Pb4N2Se (Cmcm)

Pb4N2Se was built from Ca4N2Se (Cmcm) by replacing Ca by Pb.

Method
Structure relaxed by r2SCAN in the program VASP. Also run on that structure: mTASK (VASP). Relaxed separately: PBEsol (VASP) and the machine-learned potential PET-OMat-S.

Computing times, on virtual CPUs of a shared Intel Xeon server
Method | k-points | One run
r2SCAN (VASP) | 10×10×3 | not given
r2SCAN (GPAW) | 10×10×3 | 36 min on 8 CPUs
PBEsol (VASP) | 10×10×3 | not given
mTASK (VASP) | 10×10×3 | not given
HSE06 (VASP) | 6×6×2 | not given
PET-OMat-S | n/a | under 1 s on 1 CPU
One run is the wall time to compute the 14-atom cell from scratch, at fixed geometry with those k-points, plus any analysis of its bands, orbitals and charges, which differs between methods.

A machine-learned potential finds that this structure, once disturbed, distorts and gains at least 37 meV per atom. mTASK is a more strongly nonlocal form of the meta-GGA TASK, made for the gaps of low-dimensional materials. The density of states is a broadened average over interpolated bands, and can be 20% or more from the value at the Fermi level itself.

Structure
The crystal is orthorhombic (Cmcm). Its primitive cell in extended XYZ format, in Å:
14
Lattice="1.9292 -6.3298 0 1.9292 6.3298 0 0 0 13.0843" pbc="T T T"
N 1.929 -1.848 0.626
N 1.929 1.848 12.458
N 1.929 1.848 7.168
N 1.929 -1.848 5.916
Pb 0 0 0
Pb 0 0 6.542
Pb 1.929 -1.209 3.271
Pb 1.929 1.209 9.813
Pb 1.929 -3.025 7.917
Pb 1.929 3.025 5.167
Pb 1.929 3.025 1.375
Pb 1.929 -3.025 11.709
Se 1.929 -5.489 3.271
Se 1.929 5.489 9.813

Properties
Formation energy (eV/atom): r2SCAN gives 0.242, PBEsol gives 0.276, PET-OMat-S gives 0.292
Volume per atom (Å³): r2SCAN gives 22.83, PBEsol gives 21.85, PET-OMat-S gives 23.26
Bulk modulus (GPa): PET-OMat-S gives 48
Density of states within 0.4 eV of E_F (states/eV per atom): r2SCAN gives 0.11, PBEsol gives 0.19, mTASK gives 0.05

It has no band gap in r2SCAN, and the states at the Fermi level are mainly N p and Pb p.

Stability
At 0 K, PET-OMat-S finds it unstable, with imaginary vibration at the zone centre (down to 85i cm⁻¹). In r2SCAN it is unstable against its elements.